ZrTeS4 (P2/m)

This crystal was built from SnTeS4 (P2/m) by replacing Sn by Zr.

We optimised the atoms and lattice with plane-wave r2SCAN+D3(BJ) in VASP, keeping the symmetry. We then ran the hybrid HSE06+D3(BJ) (VASP) on the result. For comparison we relaxed it with rev-vdW-DF2 (VASP) and the machine-learned potential PET-OMAD-S+D3(BJ).

Computing times, on virtual CPUs of a shared Intel Xeon server
Method | k-points | One run
r2SCAN+D3(BJ) (VASP) | 6×10×6 | not given
r2SCAN+D3(BJ) (GPAW) | 6×10×6 | 3.2 min on 8 CPUs
rev-vdW-DF2 (VASP) | 6×10×6 | not given
r2SCAN+rVV10 (VASP) | 6×10×6 | not given
MS0 (VASP) | 6×10×6 | not given
HSE06+D3(BJ) (VASP) | 3×5×4 | not given
MN12-SX (VASP) | 3×5×4 | not given
PET-OMAD-S+D3(BJ) | n/a | under 1 s on 1 CPU
One run is the wall time to compute the 6-atom cell from scratch, at fixed geometry with those k-points, plus any analysis of its bands, orbitals and charges, which differs between methods.

Spin-orbit coupling is left out of the properties listed below, though the crystal holds Te. The formation energy's elemental references include the S8 molecule.

The crystal is monoclinic (P2/m). Its primitive cell in extended XYZ format, in Å:
6
Lattice="0.0143 0 6.558 0 3.721 0 -5.8276 0 -0.0398" pbc="T T T"
S -1.464 0 2.117
S -4.349 0 4.401
S -4.393 1.86 1.027
S -1.42 1.86 5.491
Zr 0 0 0
Te 0.007 1.86 3.279

Zr has 6 S at 2.57 to 2.58 Å; Te has 6 S at 2.63 to 2.64 Å.

At 0 K, PET-OMAD-S+D3(BJ) finds no imaginary vibration in a supercell of 48 atoms.

Property | r2SCAN+D3(BJ) | HSE06+D3(BJ) | rev-vdW-DF2 | PET-OMAD-S+D3(BJ)
Band gap (eV) | 1.18 | 1.49 | 0.99 | n/a
Formation energy (eV/atom) | −0.923 | n/a | −0.871 | −0.879
Volume per atom (Å³) | 23.70 | n/a | 23.57 | 21.56
Bulk modulus (GPa) | 35 | n/a | 34 | 43
Harmonic-mean hole mass (m_e) | 0.22 | n/a | n/a | n/a
Shear modulus (GPa) | 23 | n/a | 23 | 28

In r2SCAN+D3(BJ) the gap is indirect; the valence edge is mainly S p; the conduction edge is mainly Zr d and Te p.